Relaxed structures: CdAsI

Biaxial strain was applied to CdAsI in the (001) plane. Positive strain is tensile. Indices refer to the conventional cell of the ordered crystal (P21/m). The atoms and the rest of the lattice relaxed, so that the only stress is the imposed one.

CdAsI (P21/m), unstable to distortion according to a learned potential, relaxed in LDA (SIESTA):
{"group": "P2_1/m", "cell": {"a": 4.424, "b": 4.019, "c": 10.659, "beta": 101.88}, "sites": [["As", "2e", 0.4646, 0.25, 0.9283], ["Cd", "2e", 0.0988, 0.75, 0.1996], ["I", "2e", 0.1906, 0.25, 0.3813]]}

CdAsI (P21/m), -3% biaxial strain in the (001) plane, relaxed in rVV10 (our DFT code):
{"group": "P2_1/m", "cell": {"a": 4.39, "b": 4.034, "c": 11.675, "beta": 100.75}, "sites": [["As", "2e", 0.4681, 0.25, 0.9343], ["Cd", "2e", 0.0983, 0.75, 0.1999], ["I", "2e", 0.1878, 0.25, 0.374]]}

CdAsI (P21/m), -3% biaxial strain in the (001) plane, relaxed in r2SCAN+D3(BJ) (our DFT code):
{"group": "P2_1/m", "cell": {"a": 4.355, "b": 3.931, "c": 11.683, "beta": 100.63}, "sites": [["As", "2e", 0.4688, 0.25, 0.9352], ["Cd", "2e", 0.0945, 0.75, 0.1933], ["I", "2e", 0.1839, 0.25, 0.3657]]}

CdAsI (P21/m), -3% biaxial strain in the (001) plane, relaxed in LDA (SIESTA):
{"group": "P2_1/m", "cell": {"a": 4.291, "b": 3.898, "c": 11.04, "beta": 101.14}, "sites": [["As", "2e", 0.4656, 0.25, 0.93], ["Cd", "2e", 0.0994, 0.75, 0.2009], ["I", "2e", 0.1907, 0.25, 0.3806]]}

CdAsI (P21/m), -1.5% biaxial strain in the (001) plane, relaxed in rVV10 (our DFT code):
{"group": "P2_1/m", "cell": {"a": 4.458, "b": 4.096, "c": 11.489, "beta": 101.11}, "sites": [["As", "2e", 0.4677, 0.25, 0.9337], ["Cd", "2e", 0.0981, 0.75, 0.1994], ["I", "2e", 0.1878, 0.25, 0.3743]]}

CdAsI (P21/m), -1.5% biaxial strain in the (001) plane, relaxed in r2SCAN+D3(BJ) (our DFT code):
{"group": "P2_1/m", "cell": {"a": 4.423, "b": 3.992, "c": 11.517, "beta": 100.92}, "sites": [["As", "2e", 0.4686, 0.25, 0.9346], ["Cd", "2e", 0.0937, 0.75, 0.1925], ["I", "2e", 0.1838, 0.25, 0.3655]]}

CdAsI (P21/m), -1.5% biaxial strain in the (001) plane, relaxed in LDA (SIESTA):
{"group": "P2_1/m", "cell": {"a": 4.358, "b": 3.959, "c": 10.853, "beta": 101.5}, "sites": [["As", "2e", 0.4651, 0.25, 0.9292], ["Cd", "2e", 0.0991, 0.75, 0.2002], ["I", "2e", 0.1906, 0.25, 0.3809]]}

CdAsI (P21/m), +1.5% biaxial strain in the (001) plane, relaxed in rVV10 (our DFT code):
{"group": "P2_1/m", "cell": {"a": 4.594, "b": 4.221, "c": 11.107, "beta": 101.9}, "sites": [["As", "2e", 0.4666, 0.25, 0.9323], ["Cd", "2e", 0.0985, 0.75, 0.1985], ["I", "2e", 0.1878, 0.25, 0.375]]}

CdAsI (P21/m), +1.5% biaxial strain in the (001) plane, relaxed in r2SCAN+D3(BJ) (our DFT code):
{"group": "P2_1/m", "cell": {"a": 4.557, "b": 4.113, "c": 11.172, "beta": 101.66}, "sites": [["As", "2e", 0.4677, 0.25, 0.9335], ["Cd", "2e", 0.0937, 0.75, 0.191], ["I", "2e", 0.1833, 0.25, 0.3652]]}

CdAsI (P21/m), +1.5% biaxial strain in the (001) plane, relaxed in LDA (SIESTA):
{"group": "P2_1/m", "cell": {"a": 4.49, "b": 4.079, "c": 10.456, "beta": 102.35}, "sites": [["As", "2e", 0.4638, 0.25, 0.9273], ["Cd", "2e", 0.0992, 0.75, 0.199], ["I", "2e", 0.1907, 0.25, 0.3821]]}

CdAsI (P21/m), +3% biaxial strain in the (001) plane, relaxed in rVV10 (our DFT code):
{"group": "P2_1/m", "cell": {"a": 4.662, "b": 4.283, "c": 10.909, "beta": 102.31}, "sites": [["As", "2e", 0.466, 0.25, 0.9315], ["Cd", "2e", 0.0986, 0.75, 0.1981], ["I", "2e", 0.188, 0.25, 0.3755]]}

CdAsI (P21/m), +3% biaxial strain in the (001) plane, relaxed in r2SCAN+D3(BJ) (our DFT code):
{"group": "P2_1/m", "cell": {"a": 4.625, "b": 4.174, "c": 10.991, "beta": 102.09}, "sites": [["As", "2e", 0.4668, 0.25, 0.9328], ["Cd", "2e", 0.0943, 0.75, 0.1903], ["I", "2e", 0.1828, 0.25, 0.3653]]}

CdAsI (P21/m), +3% biaxial strain in the (001) plane, relaxed in LDA (SIESTA):
{"group": "P2_1/m", "cell": {"a": 4.557, "b": 4.14, "c": 10.253, "beta": 102.82}, "sites": [["As", "2e", 0.4635, 0.25, 0.9262], ["Cd", "2e", 0.0986, 0.75, 0.1984], ["I", "2e", 0.1924, 0.25, 0.3827]]}

CdAsI (P21/m), +3% biaxial strain in the (001) plane, other dimensions held, relaxed in rVV10 (our DFT code):
{"group": "P2_1/m", "cell": {"a": 4.662, "b": 4.283, "c": 11.313, "beta": 101.8}, "sites": [["As", "2e", 0.4674, 0.25, 0.9336], ["Cd", "2e", 0.0959, 0.75, 0.1943], ["I", "2e", 0.1835, 0.25, 0.3667]]}

CdAsI (P21/m), +3% biaxial strain in the (001) plane, other dimensions held, relaxed in r2SCAN+D3(BJ) (our DFT code):
{"group": "P2_1/m", "cell": {"a": 4.625, "b": 4.174, "c": 11.358, "beta": 101.53}, "sites": [["As", "2e", 0.4682, 0.25, 0.9349], ["Cd", "2e", 0.0911, 0.75, 0.186], ["I", "2e", 0.1764, 0.25, 0.356]]}

CdAsI (P21/m), +3% biaxial strain in the (001) plane, other dimensions held, relaxed in LDA (SIESTA):
{"group": "P2_1/m", "cell": {"a": 4.557, "b": 4.14, "c": 10.671, "beta": 102.14}, "sites": [["As", "2e", 0.4652, 0.25, 0.9288], ["Cd", "2e", 0.0955, 0.75, 0.1948], ["I", "2e", 0.1867, 0.25, 0.3733]]}
